Relaxed structures: NbSn2S6

In NbSn2S6, one Sn atom in 12 was replaced by In or Pb. All runs used one cell of 54 atoms, in which the atoms and the lattice relaxed.

NbSn2S6 (C2/m), relaxed in rVV10:
{"group": "C2/m", "cell": {"a": 13.228, "b": 3.627, "c": 8.756, "beta": 101.22}, "sites": [["Nb", "2a", 0, 0, 0], ["S", "4i", 0.0327, 0.5, 0.8142], ["S", "4i", 0.1356, 0, 0.5367], ["S", "4i", 0.1856, 0, 0.1267], ["Sn", "4i", 0.1638, 0.5, 0.3377]]}

NbSn2S6 (C2/m), relaxed in HSE06+D3(BJ):
{"group": "C2/m", "cell": {"a": 12.873, "b": 3.504, "c": 8.535, "beta": 101.95}, "sites": [["Nb", "2a", 0, 0, 0], ["S", "4i", 0.0323, 0.5, 0.81], ["S", "4i", 0.1359, 0, 0.5349], ["S", "4i", 0.1884, 0, 0.1297], ["Sn", "4i", 0.1644, 0.5, 0.3368]]}

In substituting for Sn in NbSn2S6 (C2/m), 1 in 12, relaxed in r2SCAN+D3(BJ):
54
Lattice="0 10.6992 0 4.3816 5.3496 8.6051 8.9191 -5.3496 -8.1906" pbc="T T T"
Nb 8.769 -1.783 -8.007
S 8.167 3.566 -6.683
S 8.099 -3.603 -6.624
S 8.099 0.036 -6.624
Sn 10.391 -0.013 -5.286
Sn 10.335 3.566 -5.27
Sn 10.391 7.145 -5.286
S 6.01 -1.783 -4.336
S 6.015 1.769 -4.337
S 6.015 5.364 -4.337
S 9.463 -1.783 -3.744
S 9.564 1.763 -3.652
S 9.564 5.37 -3.652
Sn 5.217 -0.012 -2.7
Sn 5.269 3.566 -2.714
Sn 5.217 7.145 -2.7
In 11.723 -1.783 -2.478
S 7.461 0.02 -1.362
S 7.461 7.113 -1.362
S 7.444 3.566 -1.314
S 4.483 1.782 -1.002
S 4.483 5.351 -1.002
S 4.498 8.916 -0.974
S 11.166 3.566 -0.773
S 11.144 0.023 -0.726
S 11.144 7.11 -0.726
Nb 6.747 8.916 0.124
Nb 6.572 1.788 0.252
Nb 6.572 5.345 0.252
S 2.167 3.566 1.171
S 2.162 7.114 1.218
S 2.162 10.718 1.218
S 8.797 1.792 1.386
S 8.797 5.341 1.386
S 8.821 8.916 1.397
S 5.809 3.566 1.799
S 5.843 7.153 1.753
S 5.843 10.679 1.753
Sn 8.086 3.566 3.1
Sn 8.065 7.121 3.1
Sn 8.065 10.711 3.1
S 3.746 5.334 4.1
S 3.741 8.916 4.077
S 3.746 12.498 4.1
S 7.28 5.345 4.733
S 7.306 8.916 4.727
S 7.28 12.487 4.733
Sn 2.985 7.113 5.699
Sn 2.985 10.719 5.699
S 5.178 7.151 7.08
S 5.178 10.681 7.08
S 5.358 14.266 7.074
Nb 4.443 5.294 8.48
Nb 4.443 12.538 8.48

In substituting for Sn in NbSn2S6 (C2/m), 1 in 12, relaxed in rVV10:
54
Lattice="0 10.941 0 4.4777 5.4705 8.8053 8.7616 -5.4705 -8.2013" pbc="T T T"
Nb 8.562 -1.824 -7.981
S 8 3.647 -6.741
S 7.936 -3.69 -6.643
S 7.936 0.043 -6.643
Sn 10.261 -0.023 -5.214
Sn 10.128 3.647 -5.174
Sn 10.261 7.317 -5.214
S 5.987 -1.824 -4.374
S 5.988 1.787 -4.388
S 5.988 5.507 -4.388
S 9.295 -1.824 -3.635
S 9.407 1.779 -3.526
S 9.407 5.515 -3.526
Sn 5.165 -0.024 -2.693
Sn 5.29 3.647 -2.736
Sn 5.165 7.318 -2.693
In 11.565 9.118 -2.336
S 7.444 0.039 -1.249
S 7.4 3.647 -1.155
S 7.444 7.255 -1.249
S 4.432 1.82 -0.941
S 4.432 5.474 -0.941
S 4.455 9.118 -0.88
S 11.083 3.647 -0.571
S 11.105 0.011 -0.525
S 11.105 7.283 -0.525
Nb 6.775 9.118 0.128
Nb 6.421 1.847 0.416
Nb 6.421 5.447 0.416
S 2.18 3.647 1.195
S 2.186 7.273 1.247
S 2.186 10.962 1.247
S 8.759 1.842 1.46
S 8.759 5.452 1.46
S 8.795 9.118 1.485
S 5.695 3.647 1.939
S 5.791 7.318 1.853
S 5.791 10.917 1.853
Sn 8.136 3.647 3.24
Sn 8.064 7.272 3.248
Sn 8.064 10.963 3.248
S 3.811 5.431 4.213
S 3.788 9.118 4.187
S 3.811 12.804 4.213
S 7.275 5.45 4.913
S 7.325 9.118 4.914
S 7.275 12.785 4.913
Sn 3.056 7.261 5.844
Sn 3.056 10.974 5.844
S 5.517 14.588 7.236
S 5.307 7.315 7.274
S 5.307 10.92 7.274
Nb 4.646 5.407 8.643
Nb 4.646 12.828 8.643

Pb substituting for Sn in NbSn2S6 (C2/m), 1 in 12, relaxed in r2SCAN+D3(BJ):
54
Lattice="0 10.7262 0 4.389 5.3631 8.6577 8.9146 -5.3631 -8.231" pbc="T T T"
S 8.103 -3.52 -6.655
S 8.103 -0.055 -6.655
S 7.982 3.575 -6.541
Sn 10.339 0.023 -5.345
Sn 10.339 7.128 -5.345
S 5.942 -1.788 -4.291
S 5.937 1.779 -4.295
S 5.937 5.371 -4.295
S 9.551 -1.788 -3.827
S 9.55 1.827 -3.723
S 9.55 5.323 -3.723
Sn 5.161 -0.004 -2.655
Sn 5.172 3.575 -2.659
Sn 5.161 7.155 -2.655
S 7.51 0.011 -1.439
S 7.488 3.575 -1.416
S 7.51 7.14 -1.439
S 4.524 1.785 -0.938
S 4.524 5.366 -0.938
S 4.543 8.938 -0.926
S 11.16 3.575 -0.81
S 11.114 0.083 -0.749
S 11.114 7.068 -0.749
Nb 0.178 3.575 -0.116
Nb 6.852 8.939 0.124
Nb 6.804 1.789 0.173
Nb 6.804 5.362 0.173
Nb 13.048 7.201 0.55
Nb 13.048 10.676 0.55
S 2.213 3.575 1.156
S 2.106 7.139 1.192
S 2.106 10.738 1.192
S 8.829 1.792 1.473
S 8.829 5.359 1.473
S 8.833 8.939 1.474
S 5.885 3.575 1.699
S 5.904 7.164 1.67
S 5.904 10.713 1.67
Sn 1.542 8.939 2.885
Sn 8.014 3.575 3.181
Sn 7.996 7.146 3.182
Sn 7.996 10.731 3.182
S 3.774 5.576 3.923
S 3.774 12.301 3.923
S 3.8 8.939 4.111
S 7.223 5.355 4.819
S 7.236 8.939 4.82
S 7.223 12.522 4.819
Pb 3.22 3.575 5.606
Sn 2.935 7.172 5.706
Sn 2.935 10.705 5.706
S 5.17 7.09 7.141
S 5.17 10.787 7.141
S 5.267 14.302 7.439

Pb substituting for Sn in NbSn2S6 (C2/m), 1 in 12, relaxed in rVV10:
54
Lattice="0 10.94 0 4.5202 5.47 8.8325 8.7751 -5.47 -8.1913" pbc="T T T"
S 7.873 -3.638 -6.522
S 7.873 -0.009 -6.522
S 7.868 3.647 -6.494
S 5.835 -1.823 -4.262
S 5.864 1.818 -4.256
S 5.864 5.476 -4.256
S 9.432 -1.823 -3.782
S 9.565 1.82 -3.61
S 9.565 5.473 -3.61
Sn 5.074 -0.001 -2.581
Sn 5.084 3.647 -2.583
Sn 5.074 7.294 -2.581
S 7.554 0.004 -1.38
S 7.543 3.647 -1.363
S 7.554 7.29 -1.38
S 4.528 1.821 -0.795
S 4.528 5.473 -0.795
S 4.539 9.117 -0.788
S 11.11 3.647 -0.652
S 11.02 0.109 -0.508
S 11.02 7.184 -0.508
Nb 6.919 1.821 0.225
Nb 6.919 5.472 0.225
Nb 6.944 9.117 0.207
Nb 12.988 7.324 0.709
Nb 12.988 10.909 0.709
Nb 13.013 3.647 0.8
S 2.138 3.647 1.073
S 2.128 7.278 1.164
S 2.128 10.955 1.164
S 8.852 1.839 1.61
S 8.852 5.454 1.61
S 8.87 9.117 1.593
S 5.89 3.647 1.727
S 5.92 7.302 1.712
S 5.92 10.931 1.712
Sn 1.613 1.828 2.892
Sn 1.613 5.465 2.892
Sn 1.595 9.117 2.921
Sn 7.937 3.647 3.403
Sn 7.97 7.293 3.388
Sn 7.97 10.94 3.388
S 3.977 5.598 3.956
S 3.977 12.635 3.956
S 3.97 9.117 4.092
S 7.199 5.475 5.091
S 7.22 9.117 5.084
S 7.199 12.758 5.091
Pb 3.202 3.647 5.747
Sn 3.218 7.29 5.753
Sn 3.218 10.944 5.753
S 5.264 7.266 7.421
S 5.264 10.967 7.421
S 5.35 14.587 7.59

Pb substituting for Sn in NbSn2S6 (C2/m), 1 in 12, relaxed in HSE06+D3(BJ):
54
Lattice="0 10.5678 0 4.3327 5.2839 8.571 8.558 -5.2839 -8.0258" pbc="T T T"
S 7.737 -3.472 -6.454
S 7.737 -0.051 -6.454
S 7.645 3.523 -6.352
Sn 9.951 0.023 -5.166
Sn 9.951 7.022 -5.166
S 5.749 -1.761 -4.2
S 5.751 1.75 -4.204
S 5.751 5.295 -4.204
S 9.172 -1.761 -3.657
S 9.178 1.81 -3.563
S 9.178 5.235 -3.563
Sn 4.98 -0.005 -2.571
Sn 5 3.523 -2.578
Sn 4.98 7.05 -2.571
S 7.306 0.013 -1.375
S 7.306 7.032 -1.375
S 7.279 3.523 -1.345
S 4.331 1.76 -0.866
S 4.331 5.285 -0.866
S 4.35 8.807 -0.847
S 10.754 3.523 -0.67
S 10.719 0.071 -0.607
S 10.719 6.974 -0.607
Nb 0.168 3.523 -0.079
Nb 6.573 1.76 0.235
Nb 6.573 5.285 0.235
Nb 6.623 8.807 0.181
Nb 12.666 7.098 0.652
Nb 12.666 10.515 0.652
S 2.204 3.523 1.132
S 2.104 7.021 1.173
S 2.104 10.592 1.173
S 8.602 1.767 1.511
S 8.602 5.278 1.511
S 8.606 8.807 1.512
S 5.688 7.061 1.726
S 5.688 10.552 1.726
S 5.659 3.523 1.757
Sn 1.544 8.807 2.848
Sn 7.784 3.523 3.201
Sn 7.774 7.041 3.205
Sn 7.774 10.572 3.205
S 3.726 5.492 3.888
S 3.726 12.121 3.888
S 3.768 8.807 4.083
S 7.002 5.275 4.834
S 7.025 8.807 4.838
S 7.002 12.338 4.834
Pb 3.178 3.523 5.557
Sn 2.891 7.062 5.662
Sn 2.891 10.551 5.662
S 5.12 6.994 7.072
S 5.12 10.619 7.072
S 5.23 14.09 7.339
